Computed properties of BeHgMg2Se4 (R3m)

This crystal was modelled from BeHgZn2S4 (R3m; itself made from BeZn3S4 by substitution) by replacing Zn by Mg, then replacing S by Se.

How was it computed?
We optimised the atoms and lattice with plane-wave r2SCAN in our DFT code, keeping the symmetry. We then ran G0W0@r2SCAN (VASP) on the result. For comparison we relaxed it with PBEsol (our DFT code).

Computing times, on virtual CPUs of a shared AMD EPYC server
Method | k-points | One run
r2SCAN (our DFT code) | 8×8×8 | 2.5 min on 1 CPU
PBEsol (our DFT code) | 8×8×8 | 2.1 min on 1 CPU
r2SCAN+D4 (our DFT code) | 8×8×8 | 86 s on 1 CPU
MN15-L (VASP) | 8×8×8 | not given
HSE06 (our DFT code) | 4×4×4 | 98 s on 2 CPUs
sX-LDA (VASP) | 4×4×4 | not given
G0W0@r2SCAN (VASP) | 4×4×4 | not given
evGW0@PBEsol (VASP) | 3×3×3 | not given
One run is the wall time to compute the 8-atom cell from scratch, at fixed geometry with those k-points, plus any analysis of its bands, orbitals and charges, which differs between methods.

The G0W0@r2SCAN gap is rough, as its basis and k-mesh aren't fully converged. Spin-orbit coupling is left out of the properties listed below, though the crystal holds Hg.

Where are the atoms?
The crystal is trigonal (R3m). Its primitive cell in extended XYZ format, in Å:
8
Lattice="-3.5384 -2.0429 0 3.5384 -2.0429 0 1.1795 2.0429 13.6594" pbc="T T T"
Be 1.179 -2.043 3.312
Se 1.179 -2.043 11.266
Se 0 0 7.754
Se -1.179 -2.043 3.94
Se 1.179 -2.043 1.102
Mg 0 0 0.155
Mg 0 0 10.303
Hg -1.179 -2.043 6.561

What does the calculation predict?
Property | Method and value
Band gap (eV) | r2SCAN gives 1.25, G0W0@r2SCAN gives 1.86, PBEsol gives 0.76
Formation energy (eV/atom) | r2SCAN gives −0.948, PBEsol gives −0.777
Volume per atom (Å³) | r2SCAN gives 24.68, PBEsol gives 24.34
Bulk modulus (GPa) | PBEsol gives 52

In r2SCAN the gap is direct; the valence edge is mainly Se p; the conduction edge is mainly Hg s and Se s. The self-consistent evGW0@PBEsol in the program VASP gives a band gap of 1.65 eV.

What is known of its stability?
At 0 K, r2SCAN finds a vibration that is very soft or unstable, though PBEsol in the program VASP finds no imaginary vibration at the zone centre.